Relaxed structures: Mg6PtGa2

In Mg6PtGa2, one Mg atom in 36 (13-fold site) was replaced by In, Sn or Pb. All runs used one cell of 54 atoms, in which the atoms and the lattice relaxed.

Mg6PtGa2 (P31m), relaxed in PBEsol:
{"group": "P31m", "cell": {"a": 7.755, "c": 3.273}, "sites": [["Ga", "2b", "1/3", "2/3", 0.4972], ["Mg", "3c", 0, 0.2702, 0.5014], ["Mg", "3c", 0, 0.6262, 0.9999], ["Pt", "1a", 0, 0, 0.0017]]}

Mg6PtGa2 (P31m), relaxed in r2SCAN:
{"group": "P31m", "cell": {"a": 7.755, "c": 3.293}, "sites": [["Ga", "2b", "1/3", "2/3", 0.5001], ["Mg", "3c", 0, 0.2687, 0.5], ["Mg", "3c", 0, 0.6246, 0.9998], ["Pt", "1a", 0, 0, 0.0006]]}

Mg6PtGa2 (P31m), relaxed in HSE06:
{"group": "P31m", "cell": {"a": 7.82, "c": 3.28}, "sites": [["Ga", "2b", "1/3", "2/3", 0.5002], ["Mg", "3c", 0, 0.2683, 0.4999], ["Mg", "3c", 0, 0.627, 0.9998], ["Pt", "1a", 0, 0, 0.0005]]}

Mg6PtGa2 (P31m), relaxed in HSE12:
{"group": "P31m", "cell": {"a": 7.822, "c": 3.269}, "sites": [["Ga", "2b", "1/3", "2/3", 0.5003], ["Mg", "3c", 0, 0.2685, 0.4998], ["Mg", "3c", 0, 0.6272, 0.9998], ["Pt", "1a", 0, 0, 0.0004]]}

In substituting for Mg (13-fold site) in Mg6PtGa2 (P31m), 1 in 36, relaxed in PBEsol:
54
Lattice="7.7442 0 6.5936 -3.8696 6.711 6.5908 -3.8696 -6.711 6.5908" pbc="T T T"
Pt -0.005 0 0.026
Mg -1.466 -2.501 3.294
Pt -0.005 0 3.293
Mg 2.895 0 3.313
Mg -1.466 2.501 3.294
Mg -2.838 -4.925 4.926
Mg 5.687 0 4.933
Mg -2.838 4.925 4.926
Mg 1.042 -1.789 4.95
Mg -2.079 0 4.957
Mg 1.042 1.789 4.95
Mg -1.44 -2.509 6.601
Pt 0.001 0 6.61
Mg 2.909 0 6.595
Mg -1.44 2.509 6.601
Ga -3.871 -2.239 8.243
Ga 3.869 -2.237 8.233
Mg 5.648 0 8.242
Ga -3.871 2.239 8.243
Ga 3.869 2.237 8.233
Mg -2.825 -4.891 8.264
Ga 0.013 -4.449 8.293
Mg 1.05 -1.787 8.259
Mg -2.081 0 8.255
Mg 1.05 1.787 8.259
Ga 0.013 4.449 8.293
Mg -2.825 4.891 8.264
Mg -4.859 0 9.848
Mg 2.44 -4.204 9.873
Mg -1.447 -2.499 9.903
Pt -0.003 0 9.927
Mg 2.91 0 9.907
Mg -1.447 2.499 9.903
Mg 2.44 4.204 9.873
Ga 0.009 -4.478 11.524
Ga -3.873 -2.262 11.487
Ga 3.879 -2.247 11.548
Mg 1.058 -1.832 11.535
Mg -2.118 0 11.55
Mg 1.058 1.832 11.535
Ga 3.879 2.247 11.548
Ga -3.873 2.262 11.487
Ga 0.009 4.478 11.524
Pt -0.002 0 13.146
Mg 2.431 -4.21 13.184
Mg -1.451 -2.523 13.176
In -4.84 0 13.19
Mg 2.902 0 13.175
Mg -1.451 2.523 13.176
Mg 2.431 4.21 13.184
Mg 1.045 -1.814 14.798
Mg -2.088 0 14.803
Mg 1.045 1.814 14.798
Pt 0.009 0 16.43

In substituting for Mg (13-fold site) in Mg6PtGa2 (P31m), 1 in 36, relaxed in r2SCAN:
54
Lattice="7.7447 0 6.6326 -3.8708 6.7104 6.6308 -3.8708 -6.7104 6.6308" pbc="T T T"
Pt -0.001 0 0.017
Mg -1.475 -2.509 3.317
Pt -0.004 0 3.328
Mg 2.907 0 3.343
Mg -1.475 2.509 3.317
Mg -2.845 -4.932 4.95
Mg -2.845 4.932 4.95
Mg 1.039 -1.783 4.985
Mg -2.072 0 4.992
Mg 5.702 0 4.96
Mg 1.039 1.783 4.985
Mg -1.445 -2.52 6.642
Mg 2.924 0 6.636
Mg -1.445 2.52 6.642
Pt 0.002 0 6.651
Mg -2.838 -4.906 8.319
Ga -3.872 -2.241 8.294
Ga 3.871 -2.235 8.282
Mg 1.047 -1.781 8.307
Mg -2.074 0 8.303
Mg 5.671 0 8.292
Mg 1.047 1.781 8.307
Ga -3.872 2.241 8.294
Ga 3.871 2.235 8.282
Mg -2.838 4.906 8.319
Ga 0.009 -4.448 8.354
Ga 0.009 4.448 8.354
Mg 2.433 -4.191 9.931
Mg -4.85 0 9.901
Mg 2.433 4.191 9.931
Mg -1.453 -2.509 9.96
Pt -0.004 0 9.976
Mg 2.925 0 9.964
Mg -1.453 2.509 9.96
Ga -3.874 -2.262 11.542
Ga -3.874 2.262 11.542
Ga 0.01 -4.475 11.595
Ga 3.875 -2.245 11.618
Mg 1.048 -1.816 11.605
Mg -2.105 0 11.616
Mg 1.048 1.816 11.605
Ga 3.875 2.245 11.618
Ga 0.01 4.475 11.595
Pt -0.009 0 13.232
Mg 2.426 -4.2 13.261
Mg -1.46 -2.533 13.257
In -4.838 0 13.267
Mg 2.911 0 13.256
Mg -1.46 2.533 13.257
Mg 2.426 4.2 13.261
Mg 1.039 -1.809 14.886
Mg -2.086 0 14.894
Mg 1.039 1.809 14.886
Pt 0.009 0 16.521

In substituting for Mg (13-fold site) in Mg6PtGa2 (P31m), 1 in 36, relaxed in HSE06:
54
Lattice="7.8054 0 6.6235 -3.8991 6.7588 6.6194 -3.8991 -6.7588 6.6194" pbc="T T T"
Pt 0.002 0 0.011
Mg -1.475 -2.512 3.319
Pt -0.006 0 3.342
Mg 2.908 0 3.342
Mg -1.475 2.512 3.319
Mg -2.871 -4.971 4.935
Mg 5.751 0 4.948
Mg -2.871 4.971 4.935
Mg 1.047 -1.794 4.989
Mg -2.087 0 4.994
Mg 1.047 1.794 4.989
Mg -1.45 -2.526 6.637
Mg 2.936 0 6.633
Mg -1.45 2.526 6.637
Pt 0.001 0 6.656
Mg -2.865 -4.952 8.31
Ga 0.007 -4.488 8.327
Ga -3.902 -2.258 8.279
Ga 3.905 -2.251 8.267
Mg 1.06 -1.799 8.292
Mg -2.094 0 8.292
Mg 5.728 0 8.284
Mg 1.06 1.799 8.292
Ga -3.902 2.258 8.279
Ga 3.905 2.251 8.267
Ga 0.007 4.488 8.327
Mg -2.865 4.952 8.31
Mg 2.459 -4.237 9.911
Mg -1.455 -2.517 9.941
Mg -4.906 0 9.882
Pt 0 0 9.948
Mg 2.935 0 9.945
Mg -1.455 2.517 9.941
Mg 2.459 4.237 9.911
Ga -3.9 -2.272 11.537
Ga -3.9 2.272 11.537
Ga 0.012 -4.508 11.576
Ga 3.906 -2.262 11.602
Mg 1.057 -1.825 11.578
Mg -2.105 0 11.592
Mg 1.057 1.825 11.578
Ga 3.906 2.262 11.602
Ga 0.012 4.508 11.576
Mg 2.454 -4.246 13.237
Mg -1.456 -2.533 13.233
In -4.886 0 13.24
Pt 0 0 13.207
Mg 2.915 0 13.232
Mg -1.456 2.533 13.233
Mg 2.454 4.246 13.237
Mg 1.05 -1.822 14.858
Mg -2.093 0 14.865
Mg 1.05 1.822 14.858
Pt 0.011 0 16.485

In substituting for Mg (13-fold site) in Mg6PtGa2 (P31m), 1 in 36, relaxed in HSE12:
54
Lattice="7.8128 0 6.5868 -3.9036 6.7634 6.5837 -3.9036 -6.7634 6.5837" pbc="T T T"
Pt 0.006 0 0.005
Mg -1.475 -2.512 3.306
Pt -0.006 0 3.34
Mg 2.907 0 3.327
Mg -1.475 2.512 3.306
Mg -2.874 -4.971 4.904
Mg 5.755 0 4.917
Mg -2.874 4.971 4.904
Mg 1.05 -1.798 4.972
Mg -2.094 0 4.975
Mg 1.05 1.798 4.972
Mg -1.453 -2.527 6.605
Pt 0 0 6.632
Mg 2.94 0 6.602
Mg -1.453 2.527 6.605
Ga -3.907 -2.26 8.234
Ga 3.911 -2.252 8.222
Mg 1.066 -1.809 8.248
Mg -2.107 0 8.248
Mg 5.74 0 8.241
Mg 1.066 1.809 8.248
Ga -3.907 2.26 8.234
Ga 3.911 2.252 8.222
Mg -2.872 -4.959 8.269
Ga 0.004 -4.495 8.275
Ga 0.004 4.495 8.275
Mg -2.872 4.959 8.269
Mg -4.916 0 9.828
Mg 2.461 -4.242 9.853
Mg -1.457 -2.52 9.885
Pt 0 0 9.886
Mg 2.938 0 9.888
Mg -1.457 2.52 9.885
Mg 2.461 4.242 9.853
Ga 0.012 -4.511 11.514
Ga -3.905 -2.27 11.478
Ga 3.909 -2.264 11.539
Mg 1.058 -1.829 11.511
Mg -2.11 0 11.524
Mg 1.058 1.829 11.511
Ga -3.905 2.27 11.478
Ga 3.909 2.264 11.539
Ga 0.012 4.511 11.514
Pt -0.001 0 13.131
Mg 2.457 -4.251 13.163
Mg -1.455 -2.531 13.159
In -4.898 0 13.167
Mg 2.913 0 13.158
Mg -1.455 2.531 13.159
Mg 2.457 4.251 13.163
Mg 1.052 -1.829 14.774
Mg -2.101 0 14.779
Mg 1.052 1.829 14.774
Pt 0.009 0 16.385

Sn substituting for Mg (13-fold site) in Mg6PtGa2 (P31m), 1 in 36, relaxed in PBEsol:
54
Lattice="7.7237 0 6.6366 -3.856 6.7095 6.6299 -3.856 -6.7095 6.6299" pbc="T T T"
Pt 0.024 0 0.035
Mg -1.476 -2.49 3.3
Pt -0.006 0 3.29
Mg 2.887 0 3.348
Mg -1.476 2.49 3.3
Mg -2.826 -4.917 4.95
Mg -2.826 4.917 4.95
Mg 1.026 -1.771 4.979
Mg -2.05 0 4.991
Mg 5.684 0 4.98
Mg 1.026 1.771 4.979
Mg -1.428 -2.515 6.649
Mg 2.902 0 6.636
Mg -1.428 2.515 6.649
Pt 0.006 0 6.669
Mg -2.811 -4.876 8.326
Ga -3.862 -2.237 8.3
Ga 3.86 -2.24 8.273
Mg 1.05 -1.785 8.316
Mg -2.071 0 8.308
Mg 5.637 0 8.28
Mg 1.05 1.785 8.316
Ga -3.862 2.237 8.3
Ga 3.86 2.24 8.273
Mg -2.811 4.876 8.326
Ga 0.019 -4.444 8.395
Ga 0.019 4.444 8.395
Mg 2.443 -4.2 9.941
Mg -4.853 0 9.89
Mg 2.443 4.2 9.941
Mg -1.435 -2.494 9.968
Pt 0.004 0 9.991
Mg 2.915 0 9.97
Mg -1.435 2.494 9.968
Ga -3.865 -2.272 11.502
Ga -3.865 2.272 11.502
Ga 0.011 -4.477 11.598
Ga 3.874 -2.243 11.622
Mg 1.057 -1.834 11.605
Mg -2.116 0 11.609
Mg 1.057 1.834 11.605
Ga 3.874 2.243 11.622
Ga 0.011 4.477 11.598
Mg -1.463 -2.521 13.248
Pt -0.008 0 13.205
Mg -1.463 2.521 13.248
Mg 2.436 -4.203 13.265
Sn -4.797 0 13.273
Mg 2.898 0 13.252
Mg 2.436 4.203 13.265
Mg 1.029 -1.8 14.879
Mg -2.059 0 14.903
Mg 1.029 1.8 14.879
Pt 0.02 0 16.548

Sn substituting for Mg (13-fold site) in Mg6PtGa2 (P31m), 1 in 36, relaxed in r2SCAN:
54
Lattice="7.7201 0 6.6801 -3.8553 6.7077 6.6747 -3.8553 -6.7077 6.6747" pbc="T T T"
Pt 0.03 0 0.031
Mg -1.486 -2.497 3.326
Pt -0.006 0 3.33
Mg -1.486 2.497 3.326
Mg 2.898 0 3.382
Mg -2.834 -4.929 4.976
Mg 1.024 -1.769 5.016
Mg -2.047 0 5.028
Mg 5.701 0 5.008
Mg 1.024 1.769 5.016
Mg -2.834 4.929 4.976
Mg -1.434 -2.523 6.694
Pt 0.006 0 6.706
Mg 2.916 0 6.679
Mg -1.434 2.523 6.694
Ga 3.859 -2.235 8.327
Mg 5.657 0 8.335
Ga 3.859 2.235 8.327
Mg -2.822 -4.89 8.39
Ga -3.858 -2.238 8.357
Mg 1.043 -1.773 8.369
Mg -2.058 0 8.361
Mg 1.043 1.773 8.369
Ga -3.858 2.238 8.357
Mg -2.822 4.89 8.39
Ga 0.013 -4.439 8.461
Ga 0.013 4.439 8.461
Mg -4.839 0 9.946
Mg 2.435 -4.186 10.001
Mg -1.443 -2.501 10.036
Mg 2.928 0 10.035
Mg -1.443 2.501 10.036
Mg 2.435 4.186 10.001
Pt 0.002 0 10.053
Ga -3.866 -2.271 11.567
Ga -3.866 2.271 11.567
Ga 0.015 -4.473 11.675
Ga 3.868 -2.243 11.701
Mg 1.047 -1.818 11.685
Mg -2.105 0 11.69
Mg 1.047 1.818 11.685
Ga 3.868 2.243 11.701
Ga 0.015 4.473 11.675
Mg -1.469 -2.535 13.34
Pt -0.015 0 13.305
Mg 2.906 0 13.343
Mg -1.469 2.535 13.34
Mg 2.429 -4.193 13.351
Sn -4.793 0 13.364
Mg 2.429 4.193 13.351
Mg 1.025 -1.797 14.976
Mg -2.062 0 15.001
Mg 1.025 1.797 14.976
Pt 0.02 0 16.643

Sn substituting for Mg (13-fold site) in Mg6PtGa2 (P31m), 1 in 36, relaxed in HSE06:
54
Lattice="7.7776 0 6.6733 -3.8848 6.7551 6.6688 -3.8848 -6.7551 6.6688" pbc="T T T"
Pt 0.034 0 0.03
Mg -1.484 -2.503 3.331
Pt -0.006 0 3.341
Mg -1.484 2.503 3.331
Mg 2.901 0 3.379
Mg -2.862 -4.967 4.966
Mg 1.031 -1.775 5.024
Mg -2.062 0 5.029
Mg 5.748 0 5
Mg 1.031 1.775 5.024
Mg -2.862 4.967 4.966
Mg -1.446 -2.526 6.692
Pt 0.002 0 6.714
Mg 2.927 0 6.68
Mg -1.446 2.526 6.692
Ga 3.891 -2.253 8.317
Mg 5.708 0 8.333
Ga 3.891 2.253 8.317
Mg -2.85 -4.931 8.387
Ga 0.01 -4.481 8.417
Ga -3.892 -2.256 8.354
Mg 1.053 -1.791 8.358
Mg -2.081 0 8.356
Mg 1.053 1.791 8.358
Ga -3.892 2.256 8.354
Ga 0.01 4.481 8.417
Mg -2.85 4.931 8.387
Mg -4.896 0 9.94
Mg 2.453 -4.235 9.986
Mg -1.449 -2.51 10.023
Pt 0.003 0 10.03
Mg 2.934 0 10.022
Mg -1.449 2.51 10.023
Mg 2.453 4.235 9.986
Ga -3.894 -2.277 11.594
Ga -3.894 2.277 11.594
Ga 0.012 -4.505 11.661
Ga 3.895 -2.261 11.691
Mg 1.053 -1.828 11.665
Mg -2.102 0 11.675
Mg 1.053 1.828 11.665
Ga 3.895 2.261 11.691
Ga 0.012 4.505 11.661
Mg 2.452 -4.239 13.337
Mg -1.462 -2.531 13.325
Sn -4.848 0 13.348
Pt -0.005 0 13.289
Mg 2.906 0 13.326
Mg -1.462 2.531 13.325
Mg 2.452 4.239 13.337
Mg 1.033 -1.81 14.961
Mg -2.068 0 14.98
Mg 1.033 1.81 14.961
Pt 0.017 0 16.621

Sn substituting for Mg (13-fold site) in Mg6PtGa2 (P31m), 1 in 36, relaxed in HSE12:
54
Lattice="7.7844 0 6.6355 -3.8895 6.758 6.6325 -3.8895 -6.758 6.6325" pbc="T T T"
Mg -1.482 -2.504 3.321
Pt -0.004 0 3.342
Mg -1.482 2.504 3.321
Mg 2.901 0 3.361
Mg -2.868 -4.963 4.933
Mg -2.868 4.963 4.933
Mg 1.037 -1.781 5.007
Mg -2.072 0 5.009
Mg 5.749 0 4.967
Mg 1.037 1.781 5.007
Mg 2.934 0 6.648
Mg -1.452 -2.526 6.659
Pt -0.001 0 6.689
Mg -1.452 2.526 6.659
Mg -2.858 -4.937 8.345
Ga -3.899 -2.258 8.31
Ga 3.898 -2.254 8.273
Mg 1.061 -1.802 8.31
Mg -2.097 0 8.313
Mg 5.722 0 8.29
Mg 1.061 1.802 8.31
Ga -3.899 2.258 8.31
Ga 3.898 2.254 8.273
Mg -2.858 4.937 8.345
Ga 0.005 -4.488 8.354
Ga 0.005 4.488 8.354
Mg 2.448 -4.239 9.924
Mg -4.907 0 9.888
Mg 2.448 4.239 9.924
Mg -1.452 -2.516 9.966
Pt 0.003 0 9.962
Mg 2.939 0 9.962
Mg -1.452 2.516 9.966
Ga -3.898 -2.274 11.546
Ga -3.898 2.274 11.546
Ga 0.011 -4.505 11.598
Ga 3.894 -2.26 11.623
Mg 1.055 -1.828 11.595
Mg -2.102 0 11.607
Mg 1.055 1.828 11.595
Ga 3.894 2.26 11.623
Ga 0.011 4.505 11.598
Pt -0.004 0 13.214
Mg 2.453 -4.241 13.26
Mg -1.456 -2.531 13.251
Pt -7.743 0 13.285
Sn -4.865 0 13.269
Mg 2.905 0 13.252
Mg -1.456 2.531 13.251
Mg 2.453 4.241 13.26
Mg 1.037 -1.816 14.877
Mg -2.078 0 14.89
Mg 1.037 1.816 14.877
Pt 0.013 0 16.519

Pb substituting for Mg (13-fold site) in Mg6PtGa2 (P31m), 1 in 36, relaxed in PBEsol:
54
Lattice="7.737 0 6.6541 -3.8643 6.7144 6.6494 -3.8643 -6.7144 6.6494" pbc="T T T"
Pt -0.025 0 3.227
Mg -1.516 -2.475 3.276
Mg -1.516 2.475 3.276
Mg 2.88 0 3.363
Mg -2.804 -4.896 5.009
Mg 0.993 -1.738 4.97
Mg -2.014 0 5.011
Mg 5.65 0 5.008
Mg 0.993 1.738 4.97
Mg -2.804 4.896 5.009
Mg -1.392 -2.534 6.68
Pt 0.012 0 6.726
Mg 2.884 0 6.653
Pt 7.711 0 6.689
Mg -1.392 2.534 6.68
Mg -2.812 -4.867 8.334
Ga 3.859 -2.259 8.262
Ga -3.883 -2.236 8.316
Mg 1.072 -1.8 8.347
Mg -2.087 0 8.323
Mg 5.599 0 8.281
Mg 1.072 1.8 8.347
Ga -3.883 2.236 8.316
Ga 3.859 2.259 8.262
Mg -2.812 4.867 8.334
Ga 0.053 -4.433 8.559
Ga 0.053 4.433 8.559
Mg -4.876 0 9.915
Mg 2.492 -4.191 10.016
Mg -1.423 -2.484 9.984
Pt 0.016 0 9.998
Mg 2.93 0 10.004
Mg -1.423 2.484 9.984
Mg 2.492 4.191 10.016
Ga -3.864 -2.317 11.39
Ga -3.864 2.317 11.39
Ga -0.008 -4.478 11.635
Mg 1.057 -1.839 11.631
Mg -2.129 0 11.586
Mg 1.057 1.839 11.631
Ga -0.008 4.478 11.635
Ga 3.891 -2.229 11.693
Ga 3.891 2.229 11.693
Pt -0.037 0 13.185
Mg 2.428 -4.2 13.306
Mg -1.519 -2.513 13.267
Pb -4.718 0 13.326
Mg 2.89 0 13.283
Mg -1.519 2.513 13.267
Mg 2.428 4.2 13.306
Mg 0.983 -1.748 14.924
Mg 0.983 1.748 14.924
Mg -1.989 0 14.995
Pt 0.033 0 16.706

Pb substituting for Mg (13-fold site) in Mg6PtGa2 (P31m), 1 in 36, relaxed in r2SCAN:
54
Lattice="7.7347 0 6.6956 -3.863 6.7146 6.6906 -3.863 -6.7146 6.6906" pbc="T T T"
Mg -1.522 -2.48 3.305
Pt -0.022 0 3.281
Mg -1.522 2.48 3.305
Mg 2.889 0 3.397
Mg -2.816 -4.914 5.025
Mg 0.999 -1.746 5.007
Mg -2.023 0 5.043
Mg 5.678 0 5.029
Mg 0.999 1.746 5.007
Mg -2.816 4.914 5.025
Mg -1.405 -2.544 6.717
Pt 0.011 0 6.743
Mg 2.905 0 6.689
Pt 7.713 0 6.728
Mg -1.405 2.544 6.717
Ga 3.858 -2.249 8.324
Mg 5.626 0 8.338
Ga 3.858 2.249 8.324
Mg -2.824 -4.884 8.397
Ga -3.874 -2.24 8.381
Mg 1.061 -1.781 8.393
Mg -2.066 0 8.371
Mg 1.061 1.781 8.393
Ga -3.874 2.24 8.381
Mg -2.824 4.884 8.397
Ga 0.046 -4.425 8.622
Ga 0.046 4.425 8.622
Mg -1.428 -2.488 10.049
Mg -4.861 0 9.962
Mg -1.428 2.488 10.049
Mg 2.485 -4.177 10.066
Pt 0.013 0 10.061
Mg 2.94 0 10.065
Mg 2.485 4.177 10.066
Ga -3.866 -2.315 11.449
Ga -3.866 2.315 11.449
Ga 0.004 -4.475 11.692
Mg 1.046 -1.819 11.71
Mg -2.114 0 11.671
Mg 1.046 1.819 11.71
Ga 0.004 4.475 11.692
Ga 3.883 -2.231 11.754
Ga 3.883 2.231 11.754
Pt -0.043 0 13.298
Mg 2.423 -4.191 13.386
Mg -1.518 -2.532 13.358
Pb -4.715 0 13.407
Mg 2.905 0 13.373
Mg -1.518 2.532 13.358
Mg 2.423 4.191 13.386
Mg 0.989 -1.758 15.013
Mg 0.989 1.758 15.013
Mg -2.005 0 15.087
Pt 0.038 0 16.772

Pb substituting for Mg (13-fold site) in Mg6PtGa2 (P31m), 1 in 36, relaxed in HSE06:
54
Lattice="7.793 0 6.6897 -3.8919 6.7617 6.6845 -3.8919 -6.7617 6.6845" pbc="T T T"
Mg -1.517 -2.488 3.307
Pt -0.022 0 3.281
Mg -1.517 2.488 3.307
Mg 2.893 0 3.389
Mg -2.843 -4.947 5.018
Mg 1.003 -1.749 5.011
Mg -2.033 0 5.042
Mg 5.718 0 5.025
Mg 1.003 1.749 5.011
Mg -2.843 4.947 5.018
Mg -1.412 -2.548 6.714
Mg 2.916 0 6.691
Pt 7.773 0 6.72
Mg -1.412 2.548 6.714
Pt 0.008 0 6.752
Ga 3.893 -2.269 8.315
Mg 5.674 0 8.337
Ga 3.893 2.269 8.315
Mg -2.85 -4.924 8.391
Ga -3.908 -2.257 8.376
Mg 1.071 -1.798 8.383
Mg -2.087 0 8.365
Mg 1.071 1.798 8.383
Ga -3.908 2.257 8.376
Mg -2.85 4.924 8.391
Ga 0.045 -4.466 8.587
Ga 0.045 4.466 8.587
Mg -1.432 -2.497 10.036
Mg -4.917 0 9.962
Pt 0.015 0 10.041
Mg -1.432 2.497 10.036
Mg 2.504 -4.226 10.055
Mg 2.944 0 10.054
Mg 2.504 4.226 10.055
Ga -3.891 -2.326 11.47
Ga -3.891 2.326 11.47
Ga 0 -4.507 11.682
Ga 3.912 -2.248 11.74
Mg 1.055 -1.832 11.691
Mg -2.114 0 11.657
Mg 1.055 1.832 11.691
Ga 3.912 2.248 11.74
Ga 0 4.507 11.682
Mg -1.514 -2.529 13.343
Pt -0.031 0 13.274
Mg -1.514 2.529 13.343
Mg 2.446 -4.235 13.374
Pb -4.766 0 13.39
Mg 2.908 0 13.355
Mg 2.446 4.235 13.374
Mg 0.993 -1.762 15.002
Mg 0.993 1.762 15.002
Mg -2.003 0 15.066
Pt 0.033 0 16.766

Pb substituting for Mg (13-fold site) in Mg6PtGa2 (P31m), 1 in 36, relaxed in HSE12:
54
Lattice="7.7983 0 6.6584 -3.8945 6.7659 6.6531 -3.8945 -6.7659 6.6531" pbc="T T T"
Pt -0.016 0 0.026
Mg -1.513 -2.488 3.297
Pt -0.019 0 3.279
Mg -1.513 2.488 3.297
Mg 2.893 0 3.376
Mg -2.847 -4.949 4.987
Mg 1.01 -1.756 4.993
Mg -2.043 0 5.019
Mg 5.723 0 4.997
Mg 1.01 1.756 4.993
Mg -2.847 4.949 4.987
Mg -1.417 -2.55 6.682
Pt 0.007 0 6.719
Mg 2.924 0 6.663
Mg -1.417 2.55 6.682
Ga -3.91 -2.259 8.341
Ga 3.898 -2.267 8.283
Mg 1.073 -1.802 8.342
Mg -2.092 0 8.325
Mg 5.684 0 8.302
Mg 1.073 1.802 8.342
Ga -3.91 2.259 8.341
Ga 3.898 2.267 8.283
Mg -2.853 -4.928 8.356
Mg -2.853 4.928 8.356
Ga 0.04 -4.47 8.541
Ga 0.04 4.47 8.541
Mg -4.922 0 9.913
Mg 2.503 -4.23 10.002
Mg -1.434 -2.497 9.99
Pt 0.014 0 9.991
Mg 2.943 0 10.006
Mg -1.434 2.497 9.99
Mg 2.503 4.23 10.002
Ga -3.894 -2.323 11.421
Ga -3.894 2.323 11.421
Ga 0.003 -4.509 11.624
Mg 1.056 -1.832 11.635
Mg -2.113 0 11.607
Mg 1.056 1.832 11.635
Ga 0.003 4.509 11.624
Ga 3.912 -2.25 11.676
Ga 3.912 2.25 11.676
Pt -0.028 0 13.219
Mg 2.448 -4.239 13.309
Mg -1.51 -2.531 13.284
Pb -4.776 0 13.325
Mg 2.909 0 13.291
Mg -1.51 2.531 13.284
Mg 2.448 4.239 13.309
Mg 1 -1.773 14.931
Mg 1 1.773 14.931
Mg -2.015 0 14.992
Pt 0.033 0 16.675
